Relaxed structures: CdAs

Films of CdAs with (001) faces were cut to different thicknesses. Each has the bulk's composition, and bare surfaces. The in-plane lattice was held at the bulk's, and all atoms relaxed.

The (001) surface of CdAs (Pbca), 4.1 Å film, relaxed in PBE:
8
Lattice="6.1063 0 0 0 7.9368 0 0 0 15.2572" pbc="T T F"
As 0.73 0.316 6.639
As 2.323 4.284 6.639
Cd 5.797 2.619 7.179
Cd 3.362 6.587 7.179
Cd 2.744 1.35 8.078
Cd 0.309 5.318 8.078
As 3.784 3.653 8.619
As 5.376 7.621 8.619

The (001) surface of CdAs (Pbca), 8.2 Å film, relaxed in PBE:
16
Lattice="6.1063 0 0 0 7.9368 0 0 0 19.3422" pbc="T T F"
As 0.775 0.392 6.693
As 2.278 4.36 6.693
Cd 6.099 2.846 7.162
Cd 3.06 6.815 7.162
As 3.815 3.459 8.432
As 5.344 7.427 8.432
Cd 2.373 1.24 8.824
Cd 0.68 5.208 8.824
Cd 5.426 1.24 10.519
Cd 3.733 5.208 10.519
As 0.762 3.459 10.91
As 2.291 7.427 10.91
Cd 3.046 2.846 12.18
Cd 0.007 6.815 12.18
As 3.828 0.392 12.649
As 5.331 4.36 12.649

The (001) surface of CdAs (Pbca), 12.3 Å film, relaxed in PBE:
24
Lattice="6.1063 0 0 0 7.9368 0 0 0 23.4272" pbc="T T F"
As 0.783 0.398 6.683
As 2.27 4.366 6.683
Cd 6.102 2.832 7.17
Cd 3.057 6.8 7.17
As 3.806 3.477 8.42
As 5.354 7.445 8.42
Cd 2.467 1.232 8.79
Cd 0.586 5.2 8.79
Cd 5.705 1.072 10.595
Cd 3.455 5.04 10.595
As 0.808 3.462 10.912
As 2.245 7.43 10.912
As 3.861 0.507 12.515
As 5.298 4.475 12.515
Cd 2.651 2.897 12.832
Cd 0.402 6.865 12.832
Cd 5.52 2.737 14.637
Cd 3.639 6.705 14.637
As 0.753 0.491 15.007
As 2.301 4.46 15.007
Cd 3.049 1.137 16.257
Cd 0.004 5.105 16.257
As 3.836 3.57 16.744
As 5.323 7.539 16.744
